Relaxed structures from a DFT study of interstitial As in MgAl2O4 (Fd-3m)

They can include metastable forms and reference structures, such as a clean host or a free molecule. Learned potentials proposed many of the starting structures, and made any amorphous part.

A periodic cell (Al24AsMg12O48, charge +4, atomic moments summing to 0.9 μB), relaxed in r2SCAN:
85
Lattice="-8.0847 -4.0424 4.0424 -4.0424 4.0424 8.0847 -4.0424 8.0847 -4.0424" pbc="T T T"
Al -4.018 6.051 -1.906
Al -6.053 8.067 -1.888
O -5.931 6.159 -1.813
Al -2.02 2.042 0.035
Al -8 4.006 0.039
O -10.006 4.155 -0.031
O -4.091 6.164 -0.02
O -5.926 7.963 -0.008
O -3.868 1.89 0.118
Al -5.948 6.084 0.06
O -6.162 4.176 0.152
O -8.108 5.955 0.21
As -9.912 6.067 0.201
Mg -11.94 4.287 0.45
Mg -7.197 1.124 0.9
Mg -7.084 9.079 1.048
O -3.83 0.111 1.899
O -10.188 1.899 1.929
O -2.078 1.909 1.937
O -6.151 5.961 1.938
Al -3.952 2.029 2.039
Al -6.03 4.047 2.05
O -7.927 4.149 1.952
O -9.942 6.187 1.991
O -8.075 -0.12 2.144
Al -10.099 0.003 2.05
O -4.154 3.902 2.136
Al -10.113 8.132 2.137
Mg -5.641 -0.247 2.222
O -5.915 1.964 2.151
Al -7.964 6.065 2.187
O -8.2 7.989 2.223
O -12.226 3.91 2.253
Mg -9.115 3.068 3.061
Mg -5.019 7.064 3.06
O -9.963 -0.115 3.943
O -5.939 3.938 3.944
O -8.113 -1.917 3.95
Al -6.055 2.085 4.042
O -4.149 2.133 3.965
Al -4.013 4.026 4.044
O -8.228 6.166 4.001
O -10.011 7.954 3.984
Al -8.126 0.036 4.076
O -7.941 1.893 4.138
Al -12.081 4.055 4.115
Al -8.095 8.079 4.11
O -6.124 -0.033 4.156
O -10.182 4.188 4.235
O -11.98 5.967 4.228
Al -10.105 6.059 4.227
O -6.183 8.172 4.179
O -7.956 10.155 4.209
Mg -11.069 0.993 5.114
Mg -7.061 5.056 5.097
Mg -11.118 9.123 5.146
O -6.195 1.853 5.885
O -7.952 0.103 5.953
Al -14.113 8.062 6.011
O -7.966 8.215 5.975
Al -8.093 2.018 6.069
Al -10.082 4.055 6.138
O -11.985 4.181 6.05
O -3.905 4.157 6.056
O -10.21 5.966 6.088
Al -12.142 6.075 6.097
O -9.973 2.154 6.214
O -8.16 3.93 6.225
O -14.074 6.211 6.246
O -5.915 6.192 6.2
O -12.25 7.989 6.238
Mg -5.123 2.905 6.936
Mg -9.027 -1.043 7.092
Mg -9.041 7.095 7.137
O -8.136 2.126 7.98
O -12.34 6.249 7.993
Al -10.057 1.985 8.066
Al -7.969 4.029 8.086
Al -14.164 5.971 8.117
O -10.192 0.096 8.205
O -11.983 1.879 8.213
O -9.95 3.917 8.152
O -5.97 4.148 8.215
O -10.187 1.912 10.033
Al -12.15 2.018 10.064

A periodic cell (Al24AsMg12O48, charge +2, net moment 1 μB), relaxed in DD-RSH-CAM:
85
Lattice="-8.0847 -4.0424 4.0424 -4.0424 4.0424 8.0847 -4.0424 8.0847 -4.0424" pbc="T T T"
Al -4.083 6.134 -2.151
Al -6.06 8.117 -1.989
O -5.974 6.218 -1.902
O -4.252 6.273 -0.166
O -10.006 3.922 -0.107
O -5.962 8.021 -0.096
Al -1.992 1.997 -0.01
Al -8.13 4.044 0.019
Al -6.225 6.137 -0.011
O -6.246 4.185 0.131
O -8.042 5.971 0.135
O -3.91 1.914 0.159
As -3.731 4.684 0.35
Mg -7.077 1.038 1.025
Mg -11.101 5.064 1.013
Mg -7.103 9.111 1.052
O -10.26 1.908 1.912
O -2.124 2.066 1.946
O -8.027 4.165 1.937
O -6.206 5.95 1.897
O -3.903 0.154 1.966
Al -8.129 6.07 2.048
O -8.19 -0.098 2.137
Al -4.08 1.997 2.074
Al -6.176 4.045 2.076
O -8.22 7.968 2.149
Al -10.109 8.08 2.067
O -5.967 2.157 2.168
O -4.171 3.931 2.214
O -12.252 3.974 2.156
O -10.03 6.187 2.18
Mg -5.08 -0.982 3.041
Mg -5.045 7.043 3.037
Mg -9.12 2.999 3.072
O -8.181 -1.896 3.928
O -9.93 -0.122 3.942
O -8.197 6.184 3.944
Al -8.033 0.011 4.026
O -4.184 2.152 3.967
O -5.974 3.946 3.962
O -10.009 7.965 3.954
Al -8.095 8.085 4.028
Al -6.079 2.032 4.083
Al -12.097 4.074 4.104
Al -4.085 4.058 4.119
Al -10.061 6.04 4.099
O -6.179 8.207 4.133
O -7.978 10.013 4.116
O -6.194 0.113 4.208
O -7.962 1.906 4.199
O -10.204 4.128 4.202
O -11.927 5.887 4.275
Mg -7.086 5.081 5.079
Mg -11.118 9.097 5.082
O -7.984 8.226 5.912
O -8.102 0.112 6.005
Mg -10.152 0.324 6.035
O -6.192 1.894 5.994
O -11.999 4.129 5.995
O -3.905 4.153 5.958
O -10.201 5.923 5.997
Al -8.039 2.101 6.121
Al -10.094 4.035 6.107
Al -12.103 6.041 6.138
Al -14.133 8.081 6.084
O -8.163 3.964 6.229
O -14.019 6.187 6.169
O -5.942 6.198 6.188
O -12.247 7.963 6.189
O -9.92 2.18 6.277
Mg -5.07 3.061 7.076
Mg -9.125 7.05 7.075
Mg -8.932 -1.204 7.263
O -8.163 2.182 8.036
O -9.967 3.964 8.033
O -12.255 6.185 8.001
O -10.192 0.112 8.093
Al -8.07 4.07 8.126
Al -14.15 6.069 8.072
O -11.999 1.906 8.233
Al -10.075 2.102 8.157
O -6.146 4.196 8.252
O -10.203 1.895 10.002
Al -14.121 4.046 10.029
Al -12.112 2.032 10.116

A periodic cell (Al24AsMg12O48, charge +4, atomic moments summing to 0.9 μB), relaxed in r2SCAN:
85
Lattice="-8.0847 -4.0424 4.0424 -4.0424 4.0424 8.0847 -4.0424 8.0847 -4.0424" pbc="T T T"
Al -2.04 4.043 -1.988
Al -4.032 6.052 -1.939
Al -6.139 8.085 -1.928
O -5.919 6.213 -1.82
O -9.921 3.888 -0.139
O -4.133 6.154 -0.069
Al -2.086 2.041 0.006
Al -6.091 6.048 0.046
O -5.96 7.968 -0.043
O -3.955 1.938 0.109
Al -8.056 4.044 0.118
O -6.207 4.152 0.155
O -8.021 5.934 0.158
Mg -10.959 4.924 0.961
Mg -7.084 9.1 1.039
Mg -7.075 1.026 1.063
O -3.982 0.119 1.933
O -2.201 1.872 1.891
O -10.249 1.951 1.905
O -8.021 4.159 1.978
O -6.204 5.942 1.951
Al -10.076 8.083 2.002
Al -4.068 2.04 2.07
Al -6.09 4.042 2.069
Al -8.088 6.063 2.06
O -8.206 -0.127 2.155
O -5.974 2.143 2.176
O -4.178 3.935 2.183
O -12.253 4.108 2.205
O -10.122 6.185 2.194
O -8.226 7.967 2.18
Mg -5.061 -1.016 3.056
Mg -9.13 3.026 3.086
Mg -5.09 7.057 3.052
O -9.996 -0.106 3.944
Al -8.104 0.016 4.021
O -4.181 2.151 3.996
O -6.001 3.926 3.999
Al -4.138 4.041 4.033
O -8.226 6.188 3.97
O -10.074 7.992 3.981
O -8.216 -1.94 4.102
Al -6.084 2.023 4.06
Al -12.155 3.946 4.115
Al -10.064 6.03 4.114
Al -8.05 8.071 4.077
O -6.204 0.117 4.193
O -7.994 1.899 4.194
O -10.266 4.169 4.192
O -12.065 6.089 4.195
As -12.3 8.088 4.223
O -6.184 8.213 4.178
O -8.139 10.024 4.19
Mg -10.317 9.892 4.46
Mg -11.108 0.971 5.118
Mg -7.115 5.058 5.104
O -3.887 4.197 5.902
O -8.008 0.091 6.026
Al -8.139 2.048 6.031
O -12.044 4.147 5.981
O -10.251 5.942 5.988
O -12.273 7.965 6.022
O -7.974 8.196 5.968
O -6.222 1.897 6.089
Al -10.124 4.04 6.1
Al -14.216 8.084 6.148
O -10.011 2.14 6.231
O -8.213 3.908 6.249
Al -12.147 5.98 6.171
O -5.936 6.136 6.222
O -14.059 6.168 6.225
Mg -8.481 -1.808 6.298
Mg -4.996 3.16 6.928
Mg -9.143 7.117 7.081
O -8.216 1.951 8.042
O -9.996 3.932 8.024
O -12.217 6.198 7.998
Al -10.201 2.102 8.125
Al -8.138 4.152 8.13
Al -14.136 6.038 8.111
O -12.027 1.888 8.196
O -6.238 3.971 8.227
O -10.065 0.118 8.25
O -10.25 1.915 10.035
Al -12.14 2.046 10.115

A periodic cell (Al24AsMg12O48, charge +4, atomic moments summing to 0.9 μB), relaxed in r2SCAN:
85
Lattice="-8.0847 -4.0424 4.0424 -4.0424 4.0424 8.0847 -4.0424 8.0847 -4.0424" pbc="T T T"
Al -4.047 6.056 -2.033
O -5.893 6.199 -1.888
Al -7.936 4.093 -0.088
O -4.001 6.216 -0.111
O -5.889 7.997 -0.103
Al -2.036 2.088 0.001
O -9.939 4.008 0.037
Al -5.987 6.087 0.013
O -3.892 1.901 0.119
O -7.877 5.987 0.125
O -6.1 4.166 0.159
Mg -11.896 4.45 0.228
Mg -7.066 1.046 1.033
Mg -7.021 9.145 1.005
O -3.896 0.085 1.896
O -2.124 1.918 1.916
O -10.177 2.007 1.9
O -8.064 4.23 1.906
O -6.083 5.945 1.935
Al -2.039 0.026 2.039
As -9.868 4.255 2.026
Al -7.901 6.218 2.024
O -8.195 -0.087 2.104
Al -4.03 1.987 2.054
O -5.939 2.137 2.137
O -12.144 3.971 2.127
Al -5.994 4.017 2.079
O -9.893 6.061 2.138
O -8.175 8.031 2.113
O -4.164 3.864 2.21
Mg -5.022 -1.033 3.039
Mg -4.973 7.105 3.056
Mg -9.728 2.219 3.805
O -8.236 -1.838 3.909
O -10.01 0.059 3.914
O -8.14 6.243 3.92
O -9.962 8.02 3.887
Al -8.01 -0.02 4.04
Al -6.069 2.009 4.012
O -4.152 2.125 3.973
O -5.945 3.93 3.963
O -10.127 4.187 3.978
Al -8.047 8.141 4.021
O -6.134 0.078 4.144
O -7.928 1.881 4.15
Al -4.04 4.019 4.079
Al -12.137 4.112 4.07
Al -10.035 6.188 4.127
O -6.14 8.25 4.131
O -7.92 10.136 4.142
O -11.934 5.987 4.166
Mg -7.078 5.058 5.045
Mg -11.081 9.153 5.03
Mg -11.243 0.913 5.201
O -7.942 0.089 5.949
O -6.199 1.872 5.899
O -11.932 4.185 5.934
O -7.94 8.248 5.917
Al -6.06 0.038 6.013
O -9.974 2.176 6.011
O -10.142 5.965 5.958
Al -8.049 2.006 6.061
O -3.875 4.177 6.109
Al -12.072 6.103 6.062
O -8.172 3.942 6.193
Al -10.054 4.087 6.176
O -13.986 6.249 6.186
O -5.97 6.204 6.173
O -12.196 8.032 6.164
Mg -5.136 2.92 6.937
Mg -9.049 -1.028 7.051
Mg -9.014 7.091 7.088
O -8.191 2.136 7.944
O -9.987 3.924 8.001
Al -14.066 6.047 8.046
O -12.183 6.241 7.958
Al -10.085 2.031 8.102
Al -8.057 4.046 8.089
O -10.207 0.113 8.163
O -11.991 1.883 8.201
O -5.996 4.162 8.204
Al -10.039 0.042 10.003
O -10.188 1.911 9.992
Al -12.117 2.086 10.079
Al -14.119 4.011 10.069

A periodic cell (Al24AsMg12O48, charge +2, atomic moments summing to 0.7 μB), relaxed in r2SCAN:
85
Lattice="-8.0847 -4.0424 4.0424 -4.0424 4.0424 8.0847 -4.0424 8.0847 -4.0424" pbc="T T T"
Al -4.085 6.142 -2.147
O -5.981 6.22 -1.909
O -4.257 6.301 -0.179
O -10.011 3.927 -0.103
O -5.968 8.039 -0.094
Al -1.994 1.994 -0.016
Al -8.13 4.048 0.022
Al -6.219 6.144 -0.013
O -6.238 4.182 0.128
O -8.048 5.973 0.132
O -3.917 1.923 0.153
As -3.727 4.684 0.345
Mg -7.075 1.036 1.024
Mg -11.096 5.066 1.012
Mg -7.103 9.112 1.058
O -10.257 1.914 1.918
O -2.125 2.073 1.946
O -8.031 4.162 1.942
O -6.198 5.956 1.899
O -3.911 0.148 1.964
Al -8.127 6.07 2.048
O -8.183 -0.096 2.132
Al -2.019 0.042 2.052
Al -4.086 1.993 2.074
O -12.25 3.994 2.148
Al -6.17 4.046 2.077
O -8.217 7.972 2.144
Al -10.116 8.079 2.069
O -5.973 2.151 2.165
O -4.174 3.926 2.226
O -10.035 6.183 2.18
Mg -5.078 -0.983 3.038
Mg -5.045 7.04 3.038
Mg -9.119 2.997 3.071
O -8.178 -1.899 3.935
O -9.924 -0.121 3.938
O -8.187 6.183 3.949
Al -8.026 0.01 4.024
O -4.178 2.146 3.973
O -5.98 3.947 3.971
O -10.011 7.969 3.963
Al -8.093 8.089 4.026
Al -6.078 2.031 4.085
Al -12.097 4.082 4.102
Al -4.088 4.054 4.128
Al -10.055 6.041 4.103
O -6.173 8.204 4.127
O -7.981 10.015 4.109
O -6.184 0.108 4.203
O -7.968 1.906 4.196
O -10.198 4.125 4.196
O -11.919 5.896 4.282
Mg -7.088 5.079 5.081
Mg -11.118 9.098 5.082
O -7.987 8.223 5.92
O -8.099 0.102 6.008
Mg -10.167 0.303 6.026
O -6.189 1.896 5.998
O -12.004 4.126 6.002
O -3.909 4.149 5.97
O -10.193 5.925 6.006
Al -8.045 2.095 6.116
Al -10.097 4.032 6.104
Al -12.098 6.041 6.144
Al -14.13 8.08 6.08
O -8.164 3.964 6.224
O -14.018 6.183 6.165
O -5.945 6.192 6.182
O -12.237 7.968 6.189
O -9.941 2.171 6.259
Mg -5.073 3.06 7.077
Mg -9.125 7.06 7.075
Mg -8.931 -1.206 7.265
O -8.166 2.17 8.033
O -9.974 3.965 8.033
O -12.25 6.183 8.011
O -10.189 0.103 8.099
Al -8.074 4.066 8.123
Al -14.151 6.07 8.073
O -12.002 1.906 8.228
Al -10.082 2.096 8.154
O -6.148 4.19 8.245
O -10.199 1.897 10.008
Al -14.121 4.047 10.03
Al -12.111 2.03 10.118

A periodic cell (Al24AsMg12O48, atomic moments summing to 0.6 μB), relaxed in r2SCAN:
85
Lattice="-8.0847 -4.0424 4.0424 -4.0424 4.0424 8.0847 -4.0424 8.0847 -4.0424" pbc="T T T"
Al -4.031 6.034 -2.213
O -5.932 6.186 -1.837
O -10.034 3.911 -0.163
O -6.069 8.142 -0.158
Al -1.987 1.965 -0.084
Al -8.143 4.05 0.011
As -3.446 5.462 -0.036
O -3.905 1.905 0.093
O -6.232 4.204 0.133
O -8.084 5.963 0.109
Al -6.241 6.14 0.084
O -4.6 6.573 0.753
Mg -7.103 1.019 0.946
Mg -11.129 4.994 0.999
Mg -7.157 9.134 1.051
O -10.125 1.827 1.721
O -3.919 0.126 1.905
O -2.123 2.037 1.876
O -8.11 4.094 1.901
O -8.145 -0.175 2.039
Al -2.023 0.025 2.043
Al -4.099 2.007 2.012
Al -6.151 4.029 2.036
O -6.415 5.886 2.034
Al -8.221 5.999 2.037
O -6.003 2.106 2.11
O -10.103 6.164 2.147
O -8.274 7.942 2.085
O -12.237 3.918 2.207
O -4.215 3.877 2.184
Mg -4.987 6.967 2.817
Mg -5.094 -0.994 2.986
Mg -9.216 2.953 3.043
O -9.876 -0.259 3.8
O -8.144 -1.992 3.865
Al -8.06 -0.051 3.949
O -4.22 2.1 3.934
O -6.017 3.888 3.941
O -8.271 6.141 3.902
O -10.034 7.984 3.907
Al -8.07 8.028 3.939
Al -6.116 2.001 4.019
Al -4.107 4.017 4.031
O -6.144 8.136 3.979
O -7.985 9.979 4.042
O -6.214 0.08 4.146
O -8.006 1.875 4.13
Al -10.097 6.074 4.095
Al -12.187 4.155 4.159
O -10.25 4.157 4.206
O -11.96 5.968 4.246
Mg -7.122 5.061 4.994
Mg -11.083 9.119 5.077
Mg -10.429 0.307 5.736
O -7.919 8.076 5.764
O -8.116 0.091 5.927
O -6.219 1.875 5.939
O -3.914 4.104 5.894
Al -6.006 7.996 5.886
O -10.133 6.03 5.989
Al -6.123 -0.021 6.058
Al -8.086 2.05 6.06
Al -10.086 4.081 6.108
O -11.935 4.324 6.123
Al -12.042 6.134 6.127
O -5.917 6.088 6.087
O -14.01 6.191 6.11
O -8.166 3.944 6.179
O -12.239 8.012 6.16
O -9.942 2.161 6.254
Mg -5.088 3.035 7.009
Mg -9.028 7.184 7.112
Mg -8.986 -1.139 7.176
O -8.146 2.146 7.997
O -9.948 3.948 8.014
Al -14.111 6.017 7.978
O -12.221 6.233 7.96
O -10.213 0.088 8.059
Al -10.085 2.048 8.091
Al -8.069 4.049 8.084
O -12.009 1.878 8.151
O -6.134 4.141 8.221
O -10.199 1.869 9.948
Al -12.11 1.974 10.042
Al -10.098 -0.017 10.066
